Relaxed structures: Sb

Biaxial strain was applied to pure Sb in the (0001) plane. Positive strain is tensile. The atoms and the rest of the lattice relaxed, so that the only stress is the imposed one.

Sb (R-3m), relaxed in optB88-vdW (VASP):
{"group": "R-3m", "cell": {"a": 4.385, "c": 11.558}, "sites": [["Sb", "6c", 0, 0, 0.267]]}

Sb (R-3m), -1% biaxial strain in the (0001) plane, relaxed in optB88-vdW (VASP):
{"group": "R-3m", "cell": {"a": 4.341, "c": 11.691}, "sites": [["Sb", "6c", 0, 0, 0.267]]}

Sb (R-3m), -1% biaxial strain in the (0001) plane, relaxed in PBE (SIESTA):
{"group": "R-3m", "cell": {"a": 4.359, "c": 11.741}, "sites": [["Sb", "6c", 0, 0, 0.267]]}

Sb (R-3m), +1% biaxial strain in the (0001) plane, relaxed in optB88-vdW (VASP):
{"group": "R-3m", "cell": {"a": 4.429, "c": 11.431}, "sites": [["Sb", "6c", 0, 0, 0.267]]}

Sb (R-3m), +1% biaxial strain in the (0001) plane, relaxed in PBE (SIESTA):
{"group": "R-3m", "cell": {"a": 4.447, "c": 11.486}, "sites": [["Sb", "6c", 0, 0, 0.2671]]}

Sb (R-3m), +2% biaxial strain in the (0001) plane, relaxed in optB88-vdW (VASP):
{"group": "R-3m", "cell": {"a": 4.473, "c": 11.307}, "sites": [["Sb", "6c", 0, 0, 0.267]]}

Sb (R-3m), +2% biaxial strain in the (0001) plane, relaxed in PBE (SIESTA):
{"group": "R-3m", "cell": {"a": 4.491, "c": 11.364}, "sites": [["Sb", "6c", 0, 0, 0.2671]]}

Sb (R-3m), +2% biaxial strain in the (0001) plane, other dimensions held, relaxed in optB88-vdW (VASP):
{"group": "R-3m", "cell": {"a": 4.473, "c": 11.558}, "sites": [["Sb", "6c", 0, 0, 0.2682]]}

Sb (R-3m), +2% biaxial strain in the (0001) plane, other dimensions held, relaxed in PBE (SIESTA):
{"group": "R-3m", "cell": {"a": 4.491, "c": 11.612}, "sites": [["Sb", "6c", 0, 0, 0.2684]]}
